Relaxed structures: TiO2

Films of TiO2 with (110) faces were cut to different thicknesses. Each has the bulk's composition, and bare surfaces. The in-plane lattice was held at the bulk's, and all atoms relaxed.

The (110) surface of TiO2 (C2/m), 3.6 Å film, relaxed in PBEsol (GPAW):
12
Lattice="6.5396 -0.0001 0 -1.7765 6.1207 0 0 0 15.5722" pbc="T T F"
O 0.728 4.901 6.314
O 3.528 4.045 6.904
Ti 1.07 3.293 7.246
O 2.316 1.798 7.316
O -0.587 2.556 7.289
Ti 0.585 5.967 7.739
Ti 4.178 2.435 7.833
O 4.223 0.484 8.257
Ti 3.693 5.109 8.326
O -1.19 5.846 8.283
O 1.235 4.358 8.668
O 4.035 3.501 9.258

The (110) surface of TiO2 (C2/m), 7.1 Å film, relaxed in PBEsol (GPAW):
24
Lattice="6.5396 -0.0001 0 -1.7765 6.1207 0 0 0 19.1276" pbc="T T F"
O 0.815 4.907 6.415
O 3.35 3.882 6.956
O 2.297 1.674 7.238
O -0.494 2.573 7.167
Ti 1.192 3.305 7.209
Ti 4.277 2.348 7.66
Ti 0.566 6.032 7.847
O 4.336 0.42 7.964
O -1.263 5.694 8.083
Ti 3.661 5.072 8.379
O 1.339 4.218 8.784
O 4.187 3.183 9.233
O 2.353 0.24 9.894
O 3.424 5.325 10.344
Ti 1.102 4.472 10.749
O -0.513 3.849 11.045
O 2.203 3.003 11.164
Ti 4.197 3.511 11.281
Ti 2.263 1.074 11.467
Ti 5.348 0.118 11.919
O 4.243 1.748 11.889
O 0.494 0.849 11.96
O 1.413 5.661 12.172
O 3.948 4.636 12.713

The (110) surface of TiO2 (C2/m), 10.7 Å film, relaxed in PBEsol (GPAW):
36
Lattice="6.5396 -0.0001 0 -1.7765 6.1207 0 0 0 22.6831" pbc="T T F"
O 0.821 4.924 6.439
O 3.359 3.875 6.947
O -0.478 2.545 7.068
Ti 1.21 3.294 7.17
O 2.319 1.649 7.251
Ti 4.306 2.321 7.593
Ti 0.589 6.019 7.904
O 4.365 0.399 7.982
O -1.243 5.686 8.166
Ti 3.677 5.044 8.41
O 1.348 4.138 8.768
O 4.265 3.158 9.168
O 2.472 0.136 9.961
O 3.342 5.161 10.389
Ti 1.151 4.454 10.702
O -0.453 3.795 11.006
O 2.225 2.927 11.105
Ti 4.265 3.444 11.15
Ti 2.275 1.119 11.534
O 4.315 1.636 11.578
O 0.453 0.769 11.677
Ti 5.389 0.109 11.981
O 1.421 5.523 12.294
O 4.068 4.428 12.722
O 2.274 1.406 13.515
O 5.192 0.426 13.915
Ti 1.086 5.64 14.273
O -0.534 4.999 14.517
O 2.175 4.164 14.701
Ti 4.174 4.665 14.78
Ti 2.234 2.243 15.09
O 4.221 2.915 15.432
Ti 5.329 1.27 15.514
O 0.478 2.018 15.615
O 3.181 0.688 15.736
O 3.942 5.76 16.244
